Relaxed structures: Hf4AlC2Te

One point defect at a time was put into Hf4AlC2Te: Hf-on-Al antisite; Hf vacancy (site 1 of 2); Al-on-Hf antisite (site 1 of 2). The perfect cell has 32 atoms. Its lattice was held, and the atoms relaxed.

Hf4AlC2Te (P-6m2), relaxed in r2SCAN:
{"group": "P-6m2", "cell": {"a": 3.389, "c": 13.717}, "sites": [["Al", "1a", 0, 0, 0], ["C", "2i", "2/3", "1/3", 0.2557], ["Hf", "2g", 0, 0, 0.3425], ["Hf", "2h", "1/3", "2/3", 0.1673], ["Te", "1d", "1/3", "2/3", 0.5]]}

Hf4AlC2Te (P-6m2), relaxed in PBEsol:
{"group": "P-6m2", "cell": {"a": 3.354, "c": 13.683}, "sites": [["Al", "1a", 0, 0, 0], ["C", "2i", "2/3", "1/3", 0.2553], ["Hf", "2g", 0, 0, 0.3429], ["Hf", "2h", "1/3", "2/3", 0.1675], ["Te", "1d", "1/3", "2/3", 0.5]]}

A neutral Hf-on-Al antisite in Hf4AlC2Te (P-6m2), 32-atom cell, relaxed in r2SCAN:
{"group": "P-6m2", "cell": {"a": 6.778, "c": 13.717}, "sites": [["Al", "3j", 0.0183, 0.5092, 0], ["C", "2h", "1/3", "2/3", 0.2594], ["C", "6n", 0.3346, 0.1673, 0.2588], ["Hf", "1a", 0, 0, 0], ["Hf", "2g", 0, 0, 0.345], ["Hf", "2i", "2/3", "1/3", 0.1636], ["Hf", "6n", 0.167, 0.3341, 0.1707], ["Hf", "6n", 0.5015, 0.003, 0.3437], ["Te", "1f", "2/3", "1/3", 0.5], ["Te", "3k", 0.1669, 0.3337, 0.5]]}

A neutral Hf-on-Al antisite in Hf4AlC2Te (P-6m2), 32-atom cell, relaxed in PBEsol:
{"group": "P-6m2", "cell": {"a": 6.708, "c": 13.683}, "sites": [["Al", "3j", 0.0059, 0.503, 0], ["C", "2h", "1/3", "2/3", 0.2576], ["C", "6n", 0.3342, 0.1671, 0.2574], ["Hf", "1a", 0, 0, 0], ["Hf", "2g", 0, 0, 0.3449], ["Hf", "2i", "2/3", "1/3", 0.1645], ["Hf", "6n", 0.1672, 0.3345, 0.1694], ["Hf", "6n", 0.5012, 0.0024, 0.3439], ["Te", "1f", "2/3", "1/3", 0.5], ["Te", "3k", 0.1668, 0.3336, 0.5]]}

A neutral Hf vacancy (site 1 of 2) in Hf4AlC2Te (P-6m2), 32-atom cell, relaxed in r2SCAN:
{"group": "P3m1", "cell": {"a": 6.778, "c": 13.717}, "sites": [["Al", "1a", 0, 0, 0.0018], ["Al", "3d", 0.0278, 0.5139, 0.0004], ["C", "1b", "1/3", "2/3", 0.2595], ["C", "1b", "1/3", "2/3", 0.7439], ["C", "3d", 0.3347, 0.1674, 0.7448], ["C", "3d", 0.3514, 0.1757, 0.2503], ["Hf", "1a", 0, 0, 0.6569], ["Hf", "1c", "2/3", "1/3", 0.1573], ["Hf", "1c", "2/3", "1/3", 0.8371], ["Hf", "3d", 0.0026, 0.5013, 0.6581], ["Hf", "3d", 0.1618, 0.3235, 0.1723], ["Hf", "3d", 0.1665, 0.333, 0.8336], ["Hf", "3d", 0.5041, 0.0082, 0.34], ["Te", "1c", "2/3", "1/3", 0.4989], ["Te", "3d", 0.1637, 0.3275, 0.5013]]}

A neutral Hf vacancy (site 1 of 2) in Hf4AlC2Te (P-6m2), 32-atom cell, relaxed in PBEsol:
{"group": "P3m1", "cell": {"a": 6.708, "c": 13.683}, "sites": [["Al", "1a", 0, 0, 0.0018], ["Al", "3d", 0.0203, 0.5101, 0.0003], ["C", "1b", "1/3", "2/3", 0.2582], ["C", "1b", "1/3", "2/3", 0.7447], ["C", "3d", 0.3345, 0.1672, 0.7451], ["C", "3d", 0.3496, 0.1748, 0.2507], ["Hf", "1a", 0, 0, 0.657], ["Hf", "1c", "2/3", "1/3", 0.1591], ["Hf", "1c", "2/3", "1/3", 0.8358], ["Hf", "3d", 0.0026, 0.5013, 0.6578], ["Hf", "3d", 0.162, 0.324, 0.1724], ["Hf", "3d", 0.1665, 0.3331, 0.8333], ["Hf", "3d", 0.5035, 0.007, 0.3407], ["Te", "1c", "2/3", "1/3", 0.4991], ["Te", "3d", 0.1633, 0.3265, 0.5003]]}

A neutral Al-on-Hf antisite (site 1 of 2) in Hf4AlC2Te (P-6m2), 32-atom cell, relaxed in r2SCAN:
{"group": "P3m1", "cell": {"a": 6.778, "c": 13.717}, "sites": [["Al", "1a", 0, 0, 0.001], ["Al", "1a", 0, 0, 0.3141], ["Al", "3d", 0.503, 0.006, 0.001], ["C", "1b", "1/3", "2/3", 0.2569], ["C", "1b", "1/3", "2/3", 0.7456], ["C", "3d", 0.3281, 0.164, 0.2586], ["C", "3d", 0.3335, 0.1668, 0.7446], ["Hf", "1a", 0, 0, 0.6583], ["Hf", "1c", "2/3", "1/3", 0.168], ["Hf", "1c", "2/3", "1/3", 0.8333], ["Hf", "3d", 0.0021, 0.5011, 0.659], ["Hf", "3d", 0.1663, 0.3326, 0.8343], ["Hf", "3d", 0.1683, 0.3367, 0.1664], ["Hf", "3d", 0.5001, 0.0001, 0.3427], ["Te", "1c", "2/3", "1/3", 0.4996], ["Te", "3d", 0.1643, 0.3287, 0.5013]]}

A neutral Al-on-Hf antisite (site 1 of 2) in Hf4AlC2Te (P-6m2), 32-atom cell, relaxed in PBEsol:
{"group": "P3m1", "cell": {"a": 6.708, "c": 13.683}, "sites": [["Al", "1a", 0, 0, 0.0009], ["Al", "1a", 0, 0, 0.3165], ["Al", "3d", 0.5017, 0.0034, 0.001], ["C", "1b", "1/3", "2/3", 0.2561], ["C", "1b", "1/3", "2/3", 0.746], ["C", "3d", 0.3292, 0.1646, 0.2575], ["C", "3d", 0.3336, 0.1668, 0.7453], ["Hf", "1a", 0, 0, 0.6582], ["Hf", "1c", "2/3", "1/3", 0.1683], ["Hf", "1c", "2/3", "1/3", 0.8334], ["Hf", "3d", 0.0001, 0.5, 0.3428], ["Hf", "3d", 0.0017, 0.5009, 0.6588], ["Hf", "3d", 0.1664, 0.3328, 0.834], ["Hf", "3d", 0.1681, 0.3362, 0.1669], ["Te", "1c", "2/3", "1/3", 0.4999], ["Te", "3d", 0.164, 0.3281, 0.5007]]}
